Crystal record: ZnWS4 (C2/c)

ZnWS4 was modelled from ZnWO4 (C2/c) by replacing O by S.

The geometry is from r2SCAN+rVV10 (VASP, 520 eV cutoff) under symmetry constraints. Single-point runs followed with the hybrid HSE06 (VASP) and AK13 (VASP). Values from rev-vdW-DF2 (VASP) follow a separate relaxation.

Computing times, on virtual CPUs of a shared Intel Xeon server
Method | k-points | One run
r2SCAN+rVV10 (VASP) | 6×6×7 | 9.5 min on 16 CPUs
rev-vdW-DF2 (VASP) | 6×6×7 | 3.8 min on 12 CPUs
AK13 (VASP) | 6×6×7 | 9.3 min on 2 CPUs
HSE06 (VASP) | 3×3×4 | 37 min on 16 CPUs
One run is the wall time to compute the 12-atom cell from scratch, at fixed geometry with those k-points, plus any analysis of its bands, orbitals and charges, which differs between methods.

Spin-orbit coupling is left out of the properties listed below, though the crystal holds W. The formation energy's elemental references include the S8 molecule. AK13 is Armiento and Kümmel's GGA for exchange, whose potential mimics the derivative discontinuity, with no correlation.

The crystal is monoclinic, C2/c (No. 15), with a = 7.392 Å, b = 16.348 Å, c = 5.621 Å, β = 130.0°. Its sites are S 8f (0.287, 0.2109, 0.264), 8f (0.195, 0.0763, 0.689); Zn 4e (0, 0.3536, 1/4); W 4e (0, 0.1639, 3/4). Zn has 4 S at 2.35 Å; W has 6 S at 2.21 to 2.62 Å.

Property | Method and value
Band gap (eV) | r2SCAN+rVV10 gives 0.13, HSE06 gives 0.47, rev-vdW-DF2 gives 0.00, AK13 gives 0.39
Formation energy (eV/atom) | r2SCAN+rVV10 gives −0.529, rev-vdW-DF2 gives −0.491
Volume per atom (Å³) | r2SCAN+rVV10 gives 21.67, rev-vdW-DF2 gives 21.79
Harmonic-mean electron mass (m_e) | AK13 gives 0.444

The r2SCAN+rVV10 gap is so narrow that the bands may be crossed or inverted.